Relaxed structures: BiSbSeTe2

One point defect at a time was put into a sheet of BiSbSeTe2: Te vacancy (site 3 of 4); Te vacancy (site 4 of 4). The perfect cell has 20 atoms. Its lattice was held, and the atoms relaxed.

A sheet of BiSbSeTe2, relaxed in r2SCAN (VASP):
20
Lattice="-4.2658 7.3947 0 -4.2658 -7.3947 0 0 0 20.5636" pbc="T T F"
Te -6.399 1.317 6.475
Te -2.133 1.317 6.475
Se -4.266 -2.489 6.871
Se -4.266 4.906 6.871
Sb -4.266 -4.85 8.107
Sb -4.266 2.545 8.107
Bi -6.399 -1.211 8.463
Bi -2.133 -1.211 8.463
Se -4.266 -0.045 10.286
Te -6.399 3.64 10.253
Te -2.133 3.64 10.253
Se -4.266 7.349 10.286
Bi -4.266 -2.396 12.157
Bi -4.266 4.999 12.157
Sb -6.399 1.139 12.309
Sb -2.133 1.139 12.309
Te -4.266 -5.006 13.916
Te -4.266 2.389 13.916
Te -6.399 -1.192 14.038
Te -2.133 -1.192 14.038

A sheet of BiSbSeTe2, relaxed in PBEsol (GPAW):
20
Lattice="-4.2054 7.2702 0 -4.2054 -7.2702 0 0 0 20.5636" pbc="T T F"
Te -6.308 1.286 6.524
Te -2.103 1.286 6.524
Se -4.205 -2.462 6.897
Se -4.205 4.808 6.897
Sb -4.205 -4.816 8.226
Sb -4.205 2.454 8.226
Bi -6.308 -1.18 8.431
Bi -2.103 -1.18 8.431
Se -4.205 -7.251 10.272
Se -4.205 0.02 10.272
Te -6.308 3.573 10.259
Te -2.103 3.573 10.259
Bi -4.205 -2.362 12.193
Sb -6.308 1.124 12.187
Sb -2.103 1.124 12.187
Bi -4.205 4.909 12.193
Te -4.205 -4.935 13.859
Te -4.205 2.335 13.859
Te -6.308 -1.152 14.027
Te -2.103 -1.152 14.027

A neutral Te vacancy (site 3 of 4) in a sheet of BiSbSeTe2, 20-atom cell, relaxed in r2SCAN (VASP):
19
Lattice="-4.2658 7.3947 0 -4.2658 -7.3947 0 0 0 20.5636" pbc="T T F"
Te -6.431 1.313 6.489
Te -2.1 1.313 6.489
Se -4.266 4.903 6.828
Se -4.266 -2.492 6.909
Sb -4.266 2.569 8.044
Sb -4.266 -4.916 8.23
Bi -6.362 -1.242 8.429
Bi -2.169 -1.242 8.429
Te -6.384 3.639 10.248
Te -2.148 3.639 10.248
Se -4.266 -7.352 10.348
Se -4.266 -0.056 10.263
Bi -4.266 -2.198 11.976
Sb -6.806 1.176 12.346
Sb -1.725 1.176 12.346
Bi -4.266 4.799 12.358
Te -4.266 2.268 13.869
Te -6.415 -1.144 13.993
Te -2.116 -1.144 13.993

A neutral Te vacancy (site 3 of 4) in a sheet of BiSbSeTe2, 20-atom cell, relaxed in PBEsol (GPAW):
19
Lattice="-4.2054 7.2702 0 -4.2054 -7.2702 0 0 0 20.5636" pbc="T T F"
Te -6.363 1.265 6.531
Te -2.048 1.265 6.531
Se -4.205 -2.476 6.934
Se -4.205 4.814 6.87
Sb -4.205 2.474 8.132
Sb -4.205 -4.846 8.307
Bi -6.29 -1.185 8.428
Bi -2.121 -1.185 8.428
Te -6.267 3.551 10.247
Te -2.144 3.551 10.247
Se -4.205 -7.255 10.289
Se -4.205 -0.003 10.339
Bi -4.205 -2.258 12.023
Sb -6.558 1.191 12.236
Sb -1.852 1.191 12.236
Bi -4.205 4.834 12.304
Te -4.205 2.241 13.801
Te -6.282 -1.123 13.975
Te -2.129 -1.123 13.975

A neutral Te vacancy (site 4 of 4) in a sheet of BiSbSeTe2, 20-atom cell, relaxed in r2SCAN (VASP):
19
Lattice="-4.2658 7.3947 0 -4.2658 -7.3947 0 0 0 20.5636" pbc="T T F"
Te -2.133 1.3 6.484
Te -6.399 1.376 6.509
Se -4.315 -2.481 6.881
Se -4.217 4.914 6.881
Sb -4.281 -4.839 8.115
Sb -4.25 2.555 8.115
Bi -6.399 -1.244 8.43
Bi -2.133 -1.179 8.484
Te -6.399 3.635 10.24
Se -4.202 -0.025 10.252
Se -0.063 -0.025 10.252
Te -6.399 -3.683 10.379
Bi -4.195 -2.339 12.136
Bi -4.337 5.056 12.136
Sb -2.133 0.892 12.219
Sb -6.399 1.166 12.416
Te -4.316 -5.03 13.859
Te -4.216 2.364 13.859
Te -6.399 -1.218 14.028

A neutral Te vacancy (site 4 of 4) in a sheet of BiSbSeTe2, 20-atom cell, relaxed in PBEsol (GPAW):
19
Lattice="-4.2054 7.2702 0 -4.2054 -7.2702 0 0 0 20.5636" pbc="T T F"
Te -2.103 1.248 6.533
Te -6.308 1.307 6.586
Se -4.217 -2.462 6.905
Se -4.194 4.808 6.905
Sb -4.234 -4.81 8.239
Sb -4.176 2.46 8.239
Bi -6.308 -1.197 8.405
Bi -2.103 -1.182 8.44
Se -4.221 -7.237 10.237
Se -4.189 0.033 10.237
Te -6.308 3.543 10.244
Te -2.103 3.622 10.396
Sb -2.103 0.988 12.108
Bi -4.089 -2.286 12.17
Bi -4.322 4.984 12.17
Sb -6.308 1.132 12.266
Te -4.239 -4.926 13.802
Te -4.172 2.344 13.802
Te -6.308 -1.192 13.99
